Crystal record: NaAgBaCrV2O8 (P3m1)

NaAgBaCrV2O8 was built from Na2BaFeV2O8 (P-3m1) by replacing 50% of the Na by Ag in an ordered pattern, then replacing Fe by Cr.

How was it computed?
We optimised the atoms and lattice with plane-wave r2SCAN in VASP, keeping the symmetry. For comparison we relaxed it with PBEsol (VASP).

Computing times, on virtual CPUs of a shared Intel Xeon server
Method | k-points | One run
r2SCAN (VASP) | 6×6×4 | 4.3 min on 16 CPUs
PBEsol (VASP) | 6×6×4 | 2.4 min on 8 CPUs
rMS-RPBEl (VASP) | 6×6×4 | 13 min on 4 CPUs
HSE06 (VASP) | 4×4×3 | 37 min on 16 CPUs
One run is the wall time to compute the 14-atom cell from scratch, at fixed geometry with those k-points, plus any analysis of its bands, orbitals and charges, which differs between methods.

A machine-learned potential finds that this structure, once disturbed, distorts and gains at least 29 meV per atom. r2SCAN tends to overstate a metal's moments. The density of states is a broadened average over interpolated bands, and can be 20% or more from the value at the Fermi level itself. The spins were started parallel, and another order may lie lower.

What does the calculation predict?
Property | Method and value
Formation energy (eV/atom) | r2SCAN gives −2.400
Spin moment per atom (μB) | r2SCAN gives 0.29, PBEsol gives 0.14
Volume per atom (Å³) | r2SCAN gives 13.46
Density of states within 0.4 eV of E_F (states/eV per atom) | r2SCAN gives 0.31, PBEsol gives 0.26

It has no band gap in r2SCAN, and the states at the Fermi level are mainly V d and Cr d. The machine-learned potential PET-OMat-S disagrees on the volume per atom, giving 14.55 Å³. PBEsol+DMFT in the program w2dynamics has no result, as it moved more charge than its fixed density allows.

What is known of its stability?
At 0 K, the machine-learned potential PET-OMat-S finds it unstable, with imaginary vibration at the zone centre (down to 112i cm⁻¹).

Where are the atoms?
data_NaAgBaCrV2O8
_symmetry_space_group_name_H-M 'P3m1'
_symmetry_Int_Tables_number 156
_cell_length_a 5.577
_cell_length_b 5.577
_cell_length_c 6.997
_cell_angle_alpha 90
_cell_angle_beta 90
_cell_angle_gamma 120
loop_
_atom_site_label
_atom_site_fract_x
_atom_site_fract_y
_atom_site_fract_z
O1 0.3333 0.6667 0.0057
O2 0.6667 0.3333 0.9907
O3 0.164 0.3279 0.6774
O4 0.3303 0.1652 0.3258
Ag1 0.3333 0.6667 0.3353
Na1 0.6667 0.3333 0.6604
V1 0.3333 0.6667 0.7627
V2 0.6667 0.3333 0.233
Cr1 0 0 0.5005
Ba1 0 0 0.0019